Relaxed structures: Pt5PbSi

In Pt5PbSi, one Si atom in 4 was replaced by Al or Ga. All runs used one cell of 28 atoms, in which the atoms and the lattice relaxed.

Pt5PbSi (P4/mmm), relaxed in optPBE-vdW (VASP):
{"group": "P4/mmm", "cell": {"a": 4.046, "c": 7.334}, "sites": [["Pb", "1c", 0.5, 0.5, 0], ["Pt", "1a", 0, 0, 0], ["Pt", "4i", 0, 0.5, 0.3039], ["Si", "1b", 0, 0, 0.5]]}

Pt5PbSi (P4/mmm), relaxed in LDA+SOC (our DFT code):
{"group": "P4/mmm", "cell": {"a": 3.951, "c": 7.099}, "sites": [["Pb", "1c", 0.5, 0.5, 0], ["Pt", "1a", 0, 0, 0], ["Pt", "4i", 0, 0.5, 0.3009], ["Si", "1b", 0, 0, 0.5]]}

Pt5PbSi (P4/mmm), relaxed in r2SCAN+rVV10+SOC (our DFT code):
{"group": "P4/mmm", "cell": {"a": 3.979, "c": 7.167}, "sites": [["Pb", "1c", 0.5, 0.5, 0], ["Pt", "1a", 0, 0, 0], ["Pt", "4i", 0, 0.5, 0.3019], ["Si", "1b", 0, 0, 0.5]]}

Al substituting for Si in Pt5PbSi (P4/mmm), 1 in 4, relaxed in r2SCAN (our DFT code):
{"group": "I4/mmm", "cell": {"a": 8.0, "c": 14.46}, "sites": [["Al", "2a", 0, 0, 0], ["Pb", "8f", 0.25, 0.25, 0.25], ["Pt", "4d", 0, 0.5, 0.25], ["Pt", "4e", 0, 0, 0.2485], ["Pt", "16n", 0, 0.2487, 0.4015], ["Pt", "16n", 0, 0.2538, 0.1003], ["Si", "2b", 0, 0, 0.5], ["Si", "4c", 0, 0.5, 0]]}

Al substituting for Si in Pt5PbSi (P4/mmm), 1 in 4, relaxed in PBEsol (VASP):
{"group": "I4/mmm", "cell": {"a": 7.972, "c": 14.338}, "sites": [["Al", "2a", 0, 0, 0], ["Pb", "8f", 0.25, 0.25, 0.25], ["Pt", "4d", 0, 0.5, 0.25], ["Pt", "4e", 0, 0, 0.2489], ["Pt", "16n", 0, 0.2488, 0.4007], ["Pt", "16n", 0, 0.2536, 0.1011], ["Si", "2b", 0, 0, 0.5], ["Si", "4c", 0, 0.5, 0]]}

Al substituting for Si in Pt5PbSi (P4/mmm), 1 in 4, relaxed in optPBE-vdW (VASP):
{"group": "I4/mmm", "cell": {"a": 8.102, "c": 14.695}, "sites": [["Al", "2a", 0, 0, 0], ["Pb", "8f", 0.25, 0.25, 0.25], ["Pt", "4d", 0, 0.5, 0.25], ["Pt", "4e", 0, 0, 0.2485], ["Pt", "16n", 0, 0.2487, 0.4019], ["Pt", "16n", 0, 0.2536, 0.0998], ["Si", "2b", 0, 0, 0.5], ["Si", "4c", 0, 0.5, 0]]}

Al substituting for Si in Pt5PbSi (P4/mmm), 1 in 4, relaxed in LDA+SOC (our DFT code):
{"group": "I4/mmm", "cell": {"a": 7.911, "c": 14.22}, "sites": [["Al", "2a", 0, 0, 0], ["Pb", "8f", 0.25, 0.25, 0.25], ["Pt", "4d", 0, 0.5, 0.25], ["Pt", "4e", 0, 0, 0.2491], ["Pt", "16n", 0, 0.2489, 0.4005], ["Pt", "16n", 0, 0.2535, 0.1013], ["Si", "2b", 0, 0, 0.5], ["Si", "4c", 0, 0.5, 0]]}

Al substituting for Si in Pt5PbSi (P4/mmm), 1 in 4, relaxed in r2SCAN+rVV10+SOC (our DFT code):
{"group": "I4/mmm", "cell": {"a": 7.966, "c": 14.359}, "sites": [["Al", "2a", 0, 0, 0], ["Pb", "8f", 0.25, 0.25, 0.25], ["Pt", "4d", 0, 0.5, 0.25], ["Pt", "4e", 0, 0, 0.2488], ["Pt", "16n", 0, 0.2488, 0.401], ["Pt", "16n", 0, 0.2536, 0.1008], ["Si", "2b", 0, 0, 0.5], ["Si", "4c", 0, 0.5, 0]]}

Al substituting for Si in Pt5PbSi (P4/mmm), 1 in 4, relaxed in HSE06 (our DFT code):
{"group": "I4/mmm", "cell": {"a": 7.98, "c": 14.384}, "sites": [["Al", "2a", 0, 0, 0], ["Pb", "8f", 0.25, 0.25, 0.25], ["Pt", "4d", 0, 0.5, 0.25], ["Pt", "4e", 0, 0, 0.2487], ["Pt", "16n", 0, 0.2487, 0.4011], ["Pt", "16n", 0, 0.2538, 0.1007], ["Si", "2b", 0, 0, 0.5], ["Si", "4c", 0, 0.5, 0]]}

Ga substituting for Si in Pt5PbSi (P4/mmm), 1 in 4, relaxed in r2SCAN (our DFT code):
{"group": "I4/mmm", "cell": {"a": 8.003, "c": 14.474}, "sites": [["Ga", "2a", 0, 0, 0], ["Pb", "8f", 0.25, 0.25, 0.25], ["Pt", "4d", 0, 0.5, 0.25], ["Pt", "4e", 0, 0, 0.2494], ["Pt", "16n", 0, 0.2486, 0.4016], ["Pt", "16n", 0, 0.2551, 0.1013], ["Si", "2b", 0, 0, 0.5], ["Si", "4c", 0, 0.5, 0]]}

Ga substituting for Si in Pt5PbSi (P4/mmm), 1 in 4, relaxed in PBEsol (VASP):
{"group": "I4/mmm", "cell": {"a": 7.974, "c": 14.35}, "sites": [["Ga", "2a", 0, 0, 0], ["Pb", "8f", 0.25, 0.25, 0.25], ["Pt", "4d", 0, 0.5, 0.25], ["Pt", "4e", 0, 0, 0.2497], ["Pt", "16n", 0, 0.2488, 0.4009], ["Pt", "16n", 0, 0.2548, 0.102], ["Si", "2b", 0, 0, 0.5], ["Si", "4c", 0, 0.5, 0]]}

Ga substituting for Si in Pt5PbSi (P4/mmm), 1 in 4, relaxed in optPBE-vdW (VASP):
{"group": "I4/mmm", "cell": {"a": 8.107, "c": 14.707}, "sites": [["Ga", "2a", 0, 0, 0], ["Pb", "8f", 0.25, 0.25, 0.25], ["Pt", "4d", 0, 0.5, 0.25], ["Pt", "4e", 0, 0, 0.2493], ["Pt", "16n", 0, 0.2485, 0.402], ["Pt", "16n", 0, 0.2553, 0.1009], ["Si", "2b", 0, 0, 0.5], ["Si", "4c", 0, 0.5, 0]]}

Ga substituting for Si in Pt5PbSi (P4/mmm), 1 in 4, relaxed in LDA+SOC (our DFT code):
{"group": "I4/mmm", "cell": {"a": 7.913, "c": 14.232}, "sites": [["Ga", "2a", 0, 0, 0], ["Pb", "8f", 0.25, 0.25, 0.25], ["Pt", "4d", 0, 0.5, 0.25], ["Pt", "4e", 0, 0, 0.2498], ["Pt", "16n", 0, 0.2488, 0.4007], ["Pt", "16n", 0, 0.2545, 0.1022], ["Si", "2b", 0, 0, 0.5], ["Si", "4c", 0, 0.5, 0]]}

Ga substituting for Si in Pt5PbSi (P4/mmm), 1 in 4, relaxed in r2SCAN+rVV10+SOC (our DFT code):
{"group": "I4/mmm", "cell": {"a": 7.969, "c": 14.372}, "sites": [["Ga", "2a", 0, 0, 0], ["Pb", "8f", 0.25, 0.25, 0.25], ["Pt", "4d", 0, 0.5, 0.25], ["Pt", "4e", 0, 0, 0.2496], ["Pt", "16n", 0, 0.2487, 0.4011], ["Pt", "16n", 0, 0.2548, 0.1017], ["Si", "2b", 0, 0, 0.5], ["Si", "4c", 0, 0.5, 0]]}

Ga substituting for Si in Pt5PbSi (P4/mmm), 1 in 4, relaxed in HSE06 (our DFT code):
{"group": "I4/mmm", "cell": {"a": 7.984, "c": 14.399}, "sites": [["Ga", "2a", 0, 0, 0], ["Pb", "8f", 0.25, 0.25, 0.25], ["Pt", "4d", 0, 0.5, 0.25], ["Pt", "4e", 0, 0, 0.2494], ["Pt", "16n", 0, 0.2485, 0.4012], ["Pt", "16n", 0, 0.2553, 0.1017], ["Si", "2b", 0, 0, 0.5], ["Si", "4c", 0, 0.5, 0]]}
